Relaxed structures: SrGaTaO5

Films of SrGaTaO5 were cut with (010) or (110) faces. Each has the bulk's composition, and bare surfaces. Indices refer to the conventional cell of the ordered crystal (C2/c). The in-plane lattice was held at the bulk's, and all atoms relaxed.

The (010) surface of SrGaTaO5 (C2/c), 9.2 Å film, relaxed in HSE06:
32
Lattice="7.5034 -0.0306 0 -2.8609 6.3426 0 0 0 21.3198" pbc="T T F"
O 2.015 2.265 6.49
O -1.124 4.063 6.49
Sr 1.876 -0.008 6.894
Ga 5.628 -0.023 7.059
O 6.629 1.261 7.433
O 1.765 5.036 7.433
O 4.197 3.148 7.827
Ta 2.311 2.947 8.129
Ta -1.42 3.381 8.129
O 0.445 3.164 8.745
O 2.483 1.215 8.963
O -1.593 5.112 8.963
O 5.627 2.49 10.117
O 2.767 3.807 10.117
Ga 1.876 -0.008 10.272
Sr 5.628 -0.023 10.251
Ga 4.197 3.148 11.047
Sr 0.445 3.164 11.069
O 0.446 0.651 11.202
O 0.445 5.677 11.202
O 3.59 1.925 12.357
O 4.804 4.371 12.357
O 5.628 -0.023 12.575
Ta 3.762 0.194 13.191
Ta 4.632 6.103 13.191
O 1.876 -0.008 13.493
O -0.556 1.88 13.887
O 1.447 4.448 13.887
Ga 0.445 3.164 14.261
Sr 4.197 3.148 14.425
O 4.058 0.876 14.83
O 4.336 5.421 14.83

The (010) surface of SrGaTaO5 (C2/c), 9.2 Å film, relaxed in PBEsol:
32
Lattice="7.4853 -0.0001 0 -2.8284 6.304 0 0 0 21.3198" pbc="T T F"
O 2 2.266 6.49
O -1.086 4.038 6.49
Sr 1.871 0 6.911
Ga 5.614 0 7.101
O 6.659 1.268 7.469
O 1.74 5.036 7.469
O 4.2 3.152 7.815
Ta 2.318 2.947 8.135
Ta -1.404 3.357 8.135
O 0.457 3.152 8.765
O 2.508 1.21 8.964
O -1.593 5.094 8.964
O 5.635 2.49 10.118
O 2.764 3.814 10.118
Sr 5.614 0 10.24
Ga 1.871 0 10.279
Ga 4.2 3.152 11.041
Sr 0.457 3.152 11.079
O 0.436 0.662 11.201
O 0.478 5.642 11.201
O 3.563 1.941 12.356
O 4.836 4.362 12.356
O 5.614 0 12.555
Ta 3.753 0.205 13.184
Ta 4.646 6.099 13.184
O 1.871 0 13.504
O -0.588 1.884 13.851
O 1.502 4.42 13.851
Ga 0.457 3.152 14.219
Sr 4.2 3.152 14.409
O 4.071 0.886 14.83
O 4.329 5.418 14.83

The (010) surface of SrGaTaO5 (C2/c), 9.2 Å film, relaxed in r2SCAN:
32
Lattice="7.4826 0.0097 0 -2.8191 6.3122 0 0 0 21.3198" pbc="T T F"
O 1.997 2.293 6.491
O -1.074 4.024 6.491
Sr 1.871 0.002 6.877
Ga 5.612 0.007 7.075
O 6.656 1.26 7.471
O 1.749 5.066 7.471
O 4.202 3.163 7.808
Ta 2.32 2.951 8.139
Ta -1.398 3.366 8.139
O 0.461 3.159 8.773
O 2.515 1.212 8.958
O -1.593 5.105 8.958
O 5.626 2.511 10.122
O 2.778 3.816 10.122
Sr 5.612 0.007 10.21
Ga 1.871 0.002 10.261
Sr 0.461 3.159 11.11
Ga 4.202 3.163 11.059
O 0.447 0.655 11.198
O 0.475 5.662 11.198
O 3.558 1.954 12.362
O 4.847 4.373 12.362
O 5.612 0.007 12.547
Ta 3.753 0.214 13.18
Ta 4.652 6.112 13.18
O 1.871 0.002 13.511
O -0.583 1.905 13.849
O 1.505 4.412 13.849
Ga 0.461 3.159 14.245
Sr 4.202 3.163 14.443
O 4.076 0.873 14.829
O 4.328 5.454 14.829

The (110) surface of SrGaTaO5 (C2/c), 10.4 Å film, relaxed in HSE06:
32
Lattice="7.5034 -0.0173 0 -1.4305 5.6013 0 0 0 21.9301" pbc="T T F"
O 1.573 0.891 6.649
O 5.127 2.708 6.583
Sr 5.465 5.023 6.766
O 0.826 3.687 7.105
Ga 1.312 5.393 7.533
O 4.516 0.116 7.74
Ta 1.202 2.152 8.103
O 6.916 1.404 8.207
Ta 5.021 2.033 8.265
O 3.097 2.496 8.48
O 5.507 3.841 9.032
O 1.83 0.191 9.186
O 0.881 3.057 9.866
Ga -0.476 4.337 9.983
Sr 3.216 4.497 10.1
O 5.059 1.291 10.24
O -0.821 4.778 11.69
Sr 1.023 1.572 11.83
Ga 4.715 1.732 11.947
O 3.358 3.012 12.064
O 3.839 0.277 12.744
O 6.235 2.211 12.898
O 1.142 3.573 13.45
Ta -0.782 4.036 13.665
O 4.826 4.648 13.723
Ta 3.037 3.917 13.827
O 1.153 0.351 14.19
Ga 2.927 0.676 14.397
O 3.413 2.382 14.825
Sr 6.277 1.028 15.164
O 6.616 3.344 15.347
O 2.666 5.178 15.281

The (110) surface of SrGaTaO5 (C2/c), 10.4 Å film, relaxed in PBEsol:
32
Lattice="7.4853 -0.0001 0 -1.4142 5.5805 0 0 0 21.9301" pbc="T T F"
O 1.581 0.898 6.65
O 5.163 2.706 6.581
Sr 5.516 5.004 6.797
O 0.785 3.687 7.114
Ga 1.34 5.381 7.544
O 4.537 0.106 7.74
Ta 1.213 2.154 8.114
O 6.922 1.393 8.243
Ta 5.032 2.028 8.271
O 3.11 2.507 8.464
O 5.506 3.847 9.035
O 1.862 0.213 9.215
O 0.915 3.059 9.885
Ga -0.456 4.332 9.987
Sr 3.215 4.485 10.094
O 5.059 1.287 10.236
O -0.817 4.773 11.695
Sr 1.027 1.575 11.836
Ga 4.699 1.727 11.943
O 3.328 3 12.045
O 3.795 0.266 12.715
O 6.222 2.213 12.896
O 1.133 3.553 13.466
Ta -0.79 4.031 13.66
O 4.806 4.667 13.688
Ta 3.03 3.905 13.816
O 1.12 0.373 14.19
Ga 2.903 0.679 14.386
O 3.457 2.373 14.816
Sr 6.212 1.056 15.133
O 6.565 3.354 15.349
O 2.662 5.162 15.28

The (110) surface of SrGaTaO5 (C2/c), 10.4 Å film, relaxed in r2SCAN:
32
Lattice="7.4826 0.0055 0 -1.4096 5.5948 0 0 0 21.9301" pbc="T T F"
O 5.159 2.699 6.568
O 1.601 0.909 6.652
Sr 5.508 5.029 6.754
O 0.803 3.707 7.108
Ga 1.344 5.398 7.55
O 4.529 0.119 7.747
Ta 1.218 2.171 8.104
O 6.928 1.407 8.226
Ta 5.036 2.046 8.263
O 3.114 2.521 8.471
O 5.521 3.865 9.012
O 1.861 0.207 9.214
O 0.907 3.073 9.87
Ga -0.456 4.345 9.98
Sr 3.23 4.514 10.114
O 5.082 1.318 10.245
O -0.836 4.761 11.685
Sr 1.016 1.565 11.816
Ga 4.701 1.735 11.95
O 3.338 3.006 12.06
O 3.794 0.277 12.716
O 6.207 2.22 12.918
O 1.131 3.559 13.459
Ta -0.791 4.034 13.667
O 4.799 4.678 13.704
Ta 3.028 3.908 13.826
O 1.126 0.366 14.183
Ga 2.901 0.681 14.38
O 3.442 2.372 14.822
Sr 6.22 1.056 15.177
O 2.644 5.171 15.278
O 6.569 3.385 15.362
